Relaxed structures: In2AlTe2S2

Hydrostatic pressure was applied to In2AlTe2S2. The atoms and the lattice relaxed at each pressure.

In2AlTe2S2 (P3m1), at 1.5 GPa, relaxed in PBE+D3(BJ) (Quantum ESPRESSO):
{"group": "P3m1", "cell": {"a": 4.177, "c": 12.266}, "sites": [["Al", "1b", "1/3", "2/3", 0.3717], ["In", "1a", 0, 0, 0.6456], ["In", "1c", "2/3", "1/3", 0.0175], ["S", "1a", 0, 0, 0.3725], ["S", "1b", "1/3", "2/3", 0.5674], ["Te", "1a", 0, 0, 0.8748], ["Te", "1b", "1/3", "2/3", 0.1505]]}

In2AlTe2S2 (P3m1), at 3 GPa, relaxed in PBE+D3(BJ) (Quantum ESPRESSO) (doubtful):
{"group": "P3m1", "cell": {"a": 4.129, "c": 12.237}, "sites": [["Al", "1b", "1/3", "2/3", 0.3715], ["In", "1a", 0, 0, 0.647], ["In", "1c", "2/3", "1/3", 0.0176], ["S", "1a", 0, 0, 0.3716], ["S", "1b", "1/3", "2/3", 0.5671], ["Te", "1a", 0, 0, 0.8743], ["Te", "1b", "1/3", "2/3", 0.1509]]}

In2AlTe2S2 (P3m1), at 4.5 GPa, relaxed in PBE+D3(BJ) (Quantum ESPRESSO) (doubtful):
{"group": "P3m1", "cell": {"a": 4.087, "c": 12.208}, "sites": [["Al", "1b", "1/3", "2/3", 0.3713], ["In", "1a", 0, 0, 0.6481], ["In", "1c", "2/3", "1/3", 0.0176], ["S", "1a", 0, 0, 0.3713], ["S", "1b", "1/3", "2/3", 0.5667], ["Te", "1a", 0, 0, 0.8738], ["Te", "1b", "1/3", "2/3", 0.1513]]}
